Relaxed structures: WB2

The amount of Ti in WB2 was varied, by putting it in place of one W atom in cells of 42, 24 and 12 atoms. In each cell the atoms and the lattice relaxed.

WB2 (R-3m), relaxed in LAK (VASP):
{"group": "R-3m", "cell": {"a": 3.02, "c": 21.176}, "sites": [["B", "6c", 0, 0, 0.1814], ["B", "6c", 0, 0, 0.3317], ["W", "6c", 0, 0, 0.0766]]}

WB2 (R-3m), relaxed in HSE06 (our DFT code):
{"group": "R-3m", "cell": {"a": 3.002, "c": 20.874}, "sites": [["B", "6c", 0, 0, 0.182], ["B", "6c", 0, 0, 0.3318], ["W", "6c", 0, 0, 0.076]]}

Ti substituting for W in WB2 (R-3m), 7.14% Ti, relaxed in r2SCAN (our DFT code):
{"group": "R3", "cell": {"a": 7.955, "c": 20.964}, "sites": [["B", "3a", 0, 0, 0.1803], ["B", "3a", 0, 0, 0.3316], ["B", "3a", 0, 0, 0.6678], ["B", "3a", 0, 0, 0.8189], ["B", "9b", 0.0469, 0.8087, 0.3347], ["B", "9b", 0.0473, 0.8089, 0.4849], ["B", "9b", 0.0476, 0.8109, 0.9999], ["B", "9b", 0.0483, 0.8098, 0.8484], ["B", "9b", 0.1424, 0.4284, 0.1816], ["B", "9b", 0.1426, 0.4283, 0.3317], ["B", "9b", 0.1427, 0.4282, 0.668], ["B", "9b", 0.1432, 0.429, 0.8186], ["Ti", "3a", 0, 0, 0.0752], ["W", "3a", 0, 0, 0.9246], ["W", "9b", 0.0466, 0.809, 0.5903], ["W", "9b", 0.0475, 0.8105, 0.7427], ["W", "9b", 0.1427, 0.4294, 0.9238], ["W", "9b", 0.1434, 0.4296, 0.076]]}

Ti substituting for W in WB2 (R-3m), 7.14% Ti, relaxed in PBEsol (our DFT code):
{"group": "R3", "cell": {"a": 7.929, "c": 20.917}, "sites": [["B", "3a", 0, 0, 0.1813], ["B", "3a", 0, 0, 0.3322], ["B", "3a", 0, 0, 0.6684], ["B", "3a", 0, 0, 0.8195], ["B", "9b", 0.0474, 0.2383, 0.4849], ["B", "9b", 0.0475, 0.2375, 0.8483], ["B", "9b", 0.0477, 0.2384, 0.3349], ["B", "9b", 0.0478, 0.2383, 0.9986], ["B", "9b", 0.1421, 0.7136, 0.332], ["B", "9b", 0.1423, 0.714, 0.1819], ["B", "9b", 0.1432, 0.715, 0.8181], ["B", "9b", 0.1442, 0.7143, 0.6668], ["Ti", "3a", 0, 0, 0.9251], ["W", "3a", 0, 0, 0.0753], ["W", "9b", 0.0467, 0.2373, 0.7429], ["W", "9b", 0.0472, 0.2373, 0.5907], ["W", "9b", 0.1424, 0.7134, 0.0763], ["W", "9b", 0.1437, 0.7142, 0.9239]]}

Ti substituting for W in WB2 (R-3m), 7.14% Ti, relaxed in HSE06 (our DFT code):
{"group": "R3", "cell": {"a": 7.936, "c": 20.884}, "sites": [["B", "3a", 0, 0, 0.1803], ["B", "3a", 0, 0, 0.3313], ["B", "3a", 0, 0, 0.668], ["B", "3a", 0, 0, 0.8188], ["B", "9b", 0.0468, 0.8087, 0.3349], ["B", "9b", 0.0474, 0.809, 0.4848], ["B", "9b", 0.0476, 0.8111, 0.9998], ["B", "9b", 0.0484, 0.8099, 0.8486], ["B", "9b", 0.1423, 0.4283, 0.1817], ["B", "9b", 0.1426, 0.4283, 0.3316], ["B", "9b", 0.1427, 0.4282, 0.6681], ["B", "9b", 0.1433, 0.4291, 0.8184], ["Ti", "3a", 0, 0, 0.0751], ["W", "3a", 0, 0, 0.9248], ["W", "9b", 0.0465, 0.8089, 0.5904], ["W", "9b", 0.0476, 0.8105, 0.7426], ["W", "9b", 0.1427, 0.4294, 0.9239], ["W", "9b", 0.1434, 0.4295, 0.0758]]}

Ti substituting for W in WB2 (R-3m), 12.5% Ti, relaxed in r2SCAN (our DFT code):
{"group": "R3m", "cell": {"a": 6.009, "c": 20.977}, "sites": [["B", "3a", 0, 0, 0.1819], ["B", "3a", 0, 0, 0.3314], ["B", "3a", 0, 0, 0.6677], ["B", "3a", 0, 0, 0.819], ["B", "9b", 0.0024, 0.5012, 0.6671], ["B", "9b", 0.1668, 0.3336, 0.6657], ["B", "9b", 0.1668, 0.3336, 0.5145], ["B", "9b", 0.1671, 0.3341, 0.1519], ["Ti", "3a", 0, 0, 0.9248], ["W", "3a", 0, 0, 0.0763], ["W", "9b", 0.0026, 0.5013, 0.0762], ["W", "9b", 0.1667, 0.3334, 0.2574]]}

Ti substituting for W in WB2 (R-3m), 12.5% Ti, relaxed in PBEsol (our DFT code):
{"group": "R3m", "cell": {"a": 5.989, "c": 20.924}, "sites": [["B", "3a", 0, 0, 0.182], ["B", "3a", 0, 0, 0.3316], ["B", "3a", 0, 0, 0.6677], ["B", "3a", 0, 0, 0.8189], ["B", "9b", 0.0023, 0.5011, 0.6671], ["B", "9b", 0.1668, 0.3336, 0.6656], ["B", "9b", 0.1669, 0.3338, 0.5148], ["B", "9b", 0.167, 0.3341, 0.1517], ["Ti", "3a", 0, 0, 0.9251], ["W", "3a", 0, 0, 0.0762], ["W", "9b", 0.002, 0.501, 0.0762], ["W", "9b", 0.1667, 0.3334, 0.2574]]}

Ti substituting for W in WB2 (R-3m), 12.5% Ti, relaxed in HSE06 (our DFT code):
{"group": "R3m", "cell": {"a": 5.996, "c": 20.892}, "sites": [["B", "3a", 0, 0, 0.1811], ["B", "3a", 0, 0, 0.3322], ["B", "3a", 0, 0, 0.669], ["B", "3a", 0, 0, 0.818], ["B", "9b", 0.0003, 0.5001, 0.6677], ["B", "9b", 0.0005, 0.5002, 0.8186], ["B", "9b", 0.001, 0.5005, 0.1815], ["B", "9b", 0.168, 0.3359, 0.6661], ["Ti", "3a", 0, 0, 0.0751], ["W", "3a", 0, 0, 0.9238], ["W", "9b", 0.1667, 0.3334, 0.4091], ["W", "9b", 0.1684, 0.3367, 0.2571]]}

Ti substituting for W in WB2 (R-3m), 25% Ti, relaxed in r2SCAN (our DFT code):
12
Lattice="1.5018 -2.6011 0 -1.5018 -2.6011 0 0 -1.7341 -14.0355" pbc="T T T"
B 0 -5.202 -14.028
Ti 0 -1.734 -12.467
B 0 -3.468 -10.794
B 0 -1.734 -10.226
W 0 -3.468 -8.615
B 0 -5.202 -6.978
B 0 -1.734 -7.044
W 0 -3.468 -5.41
B 0 -5.202 -3.832
B 0 -3.468 -3.194
W 0 -5.202 -1.616
B 0 -1.734 -0.009

Ti substituting for W in WB2 (R-3m), 25% Ti, relaxed in PBEsol (our DFT code):
12
Lattice="1.4966 -2.5921 0 -1.4966 -2.5921 0 0 -1.7281 -13.9886" pbc="T T T"
B 0 -5.184 -13.977
Ti 0 -1.728 -12.43
B 0 -3.456 -10.77
B 0 -1.728 -10.193
W 0 -3.456 -8.591
B 0 -5.184 -6.957
B 0 -1.728 -7.022
W 0 -3.456 -5.392
B 0 -5.184 -3.82
B 0 -3.456 -3.177
W 0 -5.184 -1.604
B 0 -1.728 0.001

Ti substituting for W in WB2 (R-3m), 25% Ti, relaxed in LAK (VASP):
12
Lattice="1.5082 -2.6122 0 -1.5082 -2.6122 0 0 -1.7415 -14.172" pbc="T T T"
B 0 -5.224 -14.164
Ti 0 -1.741 -12.583
B 0 -3.483 -10.894
B 0 -1.741 -10.331
W 0 -3.483 -8.709
B 0 -1.741 -7.114
B 0 -5.224 -7.043
W 0 -3.483 -5.452
B 0 -5.224 -3.861
B 0 -3.483 -3.233
W 0 -5.224 -1.64
B 0 -1.741 -0.009

Ti substituting for W in WB2 (R-3m), 25% Ti, relaxed in HSE06 (our DFT code):
12
Lattice="1.4976 -2.5938 0 -1.4976 -2.5938 0 0 -1.7292 -13.9796" pbc="T T T"
B 0 -5.188 -13.965
Ti 0 -1.729 -12.42
B 0 -3.458 -10.76
B 0 -1.729 -10.188
W 0 -3.458 -8.587
B 0 -5.188 -6.951
B 0 -1.729 -7.023
W 0 -3.458 -5.386
B 0 -5.188 -3.817
B 0 -3.458 -3.177
W 0 -5.188 -1.604
B 0 -1.729 -0.001
